Relaxed structures: LiCu2P2

In LiCu2P2, every P atom was replaced by N or Sb. Each began in the structure of LiCu2P2, and the atoms and the lattice relaxed within its symmetry.

LiCu2P2 (I4/mmm), relaxed in r2SCAN (VASP):
{"group": "I4/mmm", "cell": {"a": 3.854, "c": 9.475}, "sites": [["Cu", "4d", 0, 0.5, 0.25], ["Li", "2a", 0, 0, 0], ["P", "4e", 0, 0, 0.3875]]}

LiCu2N2 (I4/mmm), unstable to distortion according to a learned potential, relaxed in PBEsol (VASP):
{"group": "I4/mmm", "cell": {"a": 3.417, "c": 7.935}, "sites": [["Cu", "4d", 0, 0.5, 0.25], ["Li", "2a", 0, 0, 0], ["N", "4e", 0, 0, 0.4128]]}

LiCu2Sb2 (I4/mmm), unstable to distortion according to a learned potential, relaxed in PBEsol (VASP):
{"group": "I4/mmm", "cell": {"a": 4.238, "c": 11.401}, "sites": [["Cu", "4d", 0, 0.5, 0.25], ["Li", "2a", 0, 0, 0], ["Sb", "4e", 0, 0, 0.3773]]}
